Relaxed structures: Fe2CoPt3Ni2

Shear strain was applied to Fe2CoPt3Ni2 between [001] and [010]. The strain is the decrease of the right angle between them, in hundredths of a radian. Indices refer to the conventional cell of the ordered crystal (Pmm2). On the tetragonal axes of the simpler crystal in which Co and Ni aren't told apart, [001] is of the type <001> and [010] is of the type <100>. Only the atoms relaxed in the strained cells.

Fe2CoPt3Ni2 (Pmm2), spin-polarized, relaxed in PBE (VASP):
{"group": "Pmm2", "cell": {"a": 3.702, "b": 3.781, "c": 7.499}, "sites": [["Co", "1c", 0.5, 0, 0.2573], ["Fe", "1a", 0, 0, 0.0039], ["Fe", "1a", 0, 0, 0.4968], ["Ni", "1b", 0, 0.5, 0.7417], ["Ni", "1d", 0.5, 0.5, 0.5008], ["Pt", "1b", 0, 0.5, 0.2622], ["Pt", "1c", 0.5, 0, 0.738], ["Pt", "1d", 0.5, 0.5, 0.9992]]}

Fe2CoPt3Ni2 (Pmm2), +2.25% shear strain between [001] and [010], spin-polarized, relaxed in PBE (VASP):
{"group": "Pm", "cell": {"a": 3.781, "b": 3.702, "c": 7.499, "beta": 91.29}, "sites": [["Co", "1b", 0.9996, 0.5, 0.7426], ["Fe", "1a", 0.001, 0, 0.9962], ["Fe", "1a", 0.9967, 0, 0.5032], ["Ni", "1a", 0.4995, 0, 0.2582], ["Ni", "1b", 0.5034, 0.5, 0.4991], ["Pt", "1a", 0.5013, 0, 0.7377], ["Pt", "1b", 0.0009, 0.5, 0.2621], ["Pt", "1b", 0.4977, 0.5, 0.0008]]}

Fe2CoPt3Ni2 (Pmm2), +4.5% shear strain between [001] and [010], spin-polarized, relaxed in PBE (VASP):
{"group": "Pm", "cell": {"a": 3.782, "b": 3.702, "c": 7.501, "beta": 92.58}, "sites": [["Co", "1b", 0.9992, 0.5, 0.7425], ["Fe", "1a", 0.0019, 0, 0.9966], ["Fe", "1a", 0.9933, 0, 0.5033], ["Ni", "1a", 0.4989, 0, 0.258], ["Ni", "1b", 0.5069, 0.5, 0.4989], ["Pt", "1a", 0.5027, 0, 0.7376], ["Pt", "1b", 0.0018, 0.5, 0.2622], ["Pt", "1b", 0.4954, 0.5, 0.0007]]}

Fe2CoPt3Ni2 (Pmm2), +6.75% shear strain between [001] and [010], spin-polarized, relaxed in PBE (VASP):
{"group": "Pm", "cell": {"a": 3.783, "b": 3.702, "c": 7.503, "beta": 93.87}, "sites": [["Co", "1b", 0.9988, 0.5, 0.7423], ["Fe", "1a", 0.0026, 0, 0.9973], ["Fe", "1a", 0.9899, 0, 0.5035], ["Ni", "1a", 0.4984, 0, 0.2577], ["Ni", "1b", 0.5104, 0.5, 0.4986], ["Pt", "1a", 0.5043, 0, 0.7374], ["Pt", "1b", 0.0026, 0.5, 0.2625], ["Pt", "1b", 0.4931, 0.5, 0.0007]]}
